Relaxed structures: HfZrNbN3

In HfZrNbN3, one N atom in 15 (site 1 of 3) was replaced by C or O. All runs used one cell of 30 atoms, in which the atoms and the lattice relaxed.

C substituting for N (site 1 of 3) in HfZrNbN3 (C2), 1 in 15, relaxed in PBE (VASP):
30
Lattice="-4.802 -2.2601 -4.8115 -4.802 -2.2601 4.8115 -6.3989 4.512 0" pbc="T T T"
N -8.01 -0.003 -4.799
Hf -11.192 2.244 -4.792
N -6.41 -2.255 -3.258
N -9.59 2.255 -3.261
Nb -9.631 0.003 -3.156
Nb -6.345 0 -3.218
Zr -11.198 2.251 -1.665
Zr -8 2.254 -1.655
Zr -8.03 -2.263 -1.627
N -7.991 0.002 -1.555
N -11.223 0.002 -1.543
N -4.801 -0.002 -1.536
C -9.603 -2.262 0.008
N -6.394 -2.262 0.012
Hf -12.802 -0.006 0.018
Hf -9.611 0.003 0.019
Hf -6.412 -0.006 0.023
Hf -3.19 0.001 0.023
N -6.396 2.234 -0.014
N -9.605 2.273 -0.014
N -4.801 -0.002 1.537
Nb -8.059 -2.265 1.594
N -11.213 -0.008 1.551
N -7.993 -0.01 1.553
Nb -8 2.254 1.619
Nb -11.172 2.245 1.656
Zr -9.604 -0.004 3.147
Zr -6.374 -0.002 3.184
N -6.412 -2.267 3.257
N -9.579 2.245 3.268

O substituting for N (site 1 of 3) in HfZrNbN3 (C2), 1 in 15, relaxed in PBE (VASP):
30
Lattice="-4.7878 -2.2531 -4.8418 -4.7878 -2.2531 4.8418 -6.3789 4.496 0" pbc="T T T"
N -6.373 -2.246 -3.319
N -9.589 2.274 -3.314
Nb -9.522 0.006 -3.178
Nb -6.512 -0.01 -3.103
Zr -7.945 -2.256 -1.724
Zr -4.797 -2.25 -1.698
Zr -7.976 2.245 -1.688
N -4.786 -0.003 -1.586
N -11.147 -0.015 -1.545
N -7.999 -0.009 -1.51
O -9.574 -2.256 0.005
N -6.4 -2.256 -0.016
Hf -12.764 -0.008 0.019
Hf -6.376 -0.008 0.02
Hf -3.196 0.002 0.02
Hf -9.571 0.081 0.009
N -9.579 2.245 0.015
N -6.372 2.245 0.015
Hf -6.381 4.409 0.009
N -11.151 -0.037 1.528
N -7.988 -0.013 1.523
N -4.786 -0.003 1.542
Nb -4.838 -2.266 1.664
Nb -7.848 -2.249 1.739
Nb -7.976 2.245 1.697
Zr -9.564 -0.009 3.144
Zr -6.416 -0.004 3.118
N -6.362 -2.25 3.332
N -9.592 2.252 3.297
N -7.961 -0.003 4.826
